Relaxed structures: Cs3RbBr4

In Cs3RbBr4, every Br atom was replaced by Cl or I. Each began in the structure of Cs3RbBr4, and the atoms and the lattice relaxed within its symmetry.

Cs3RbBr4 (Cmmm), relaxed in MS1 (VASP):
{"group": "Cmmm", "cell": {"a": 10.339, "b": 14.612, "c": 5.163}, "sites": [["Br", "4h", 0.2407, 0.5, 0.5], ["Br", "4i", 0, 0.2549, 0], ["Cs", "2a", 0, 0, 0], ["Cs", "4f", 0.25, 0.25, 0.5], ["Rb", "2b", 0, 0.5, 0]]}

Cs3RbCl4 (Cmmm), relaxed in r2SCAN (our DFT code):
{"group": "Cmmm", "cell": {"a": 9.789, "b": 13.826, "c": 4.883}, "sites": [["Cl", "4h", 0.2397, 0.5, 0.5], ["Cl", "4i", 0, 0.2555, 0], ["Cs", "2a", 0, 0, 0], ["Cs", "4f", 0.25, 0.25, 0.5], ["Rb", "2b", 0, 0.5, 0]]}

Cs3RbCl4 (Cmmm), relaxed in PBEsol (our DFT code):
{"group": "Cmmm", "cell": {"a": 9.644, "b": 13.628, "c": 4.815}, "sites": [["Cl", "4h", 0.241, 0.5, 0.5], ["Cl", "4i", 0, 0.2548, 0], ["Cs", "2a", 0, 0, 0], ["Cs", "4f", 0.25, 0.25, 0.5], ["Rb", "2b", 0, 0.5, 0]]}

Cs3RbCl4 (Cmmm), relaxed in MS1 (VASP):
{"group": "Cmmm", "cell": {"a": 9.886, "b": 13.972, "c": 4.938}, "sites": [["Cl", "4h", 0.2405, 0.5, 0.5], ["Cl", "4i", 0, 0.2551, 0], ["Cs", "2a", 0, 0, 0], ["Cs", "4f", 0.25, 0.25, 0.5], ["Rb", "2b", 0, 0.5, 0]]}

Cs3RbI4 (Cmmm), relaxed in PBEsol (our DFT code):
{"group": "Cmmm", "cell": {"a": 10.69, "b": 15.112, "c": 5.341}, "sites": [["Cs", "2a", 0, 0, 0], ["Cs", "4f", 0.25, 0.25, 0.5], ["I", "4h", 0.2415, 0.5, 0.5], ["I", "4i", 0, 0.2544, 0], ["Rb", "2b", 0, 0.5, 0]]}

Cs3RbI4 (Cmmm), relaxed in MS1 (VASP):
{"group": "Cmmm", "cell": {"a": 11.02, "b": 15.578, "c": 5.506}, "sites": [["Cs", "2a", 0, 0, 0], ["Cs", "4f", 0.25, 0.25, 0.5], ["I", "4h", 0.2412, 0.5, 0.5], ["I", "4i", 0, 0.2546, 0], ["Rb", "2b", 0, 0.5, 0]]}

Cs3RbI4 (Cmmm), held on the lattice of Cs3RbBr4, relaxed in r2SCAN (our DFT code):
{"group": "Cmmm", "cell": {"a": 10.226, "b": 14.447, "c": 5.103}, "sites": [["Cs", "2a", 0, 0, 0], ["Cs", "4f", 0.25, 0.25, 0.5], ["I", "4h", 0.2387, 0.5, 0.5], ["I", "4i", 0, 0.2559, 0], ["Rb", "2b", 0, 0.5, 0]]}

Cs3RbI4 (Cmmm), held on the lattice of Cs3RbBr4, relaxed in PBEsol (our DFT code):
{"group": "Cmmm", "cell": {"a": 10.064, "b": 14.224, "c": 5.027}, "sites": [["Cs", "2a", 0, 0, 0], ["Cs", "4f", 0.25, 0.25, 0.5], ["I", "4h", 0.2394, 0.5, 0.5], ["I", "4i", 0, 0.2556, 0], ["Rb", "2b", 0, 0.5, 0]]}

Cs3RbI4 (Cmmm), held on the lattice of Cs3RbBr4, relaxed in MS1 (VASP):
{"group": "Cmmm", "cell": {"a": 10.339, "b": 14.611, "c": 5.163}, "sites": [["Cs", "2a", 0, 0, 0], ["Cs", "4f", 0.25, 0.25, 0.5], ["I", "4h", 0.2395, 0.5, 0.5], ["I", "4i", 0, 0.2555, 0], ["Rb", "2b", 0, 0.5, 0]]}
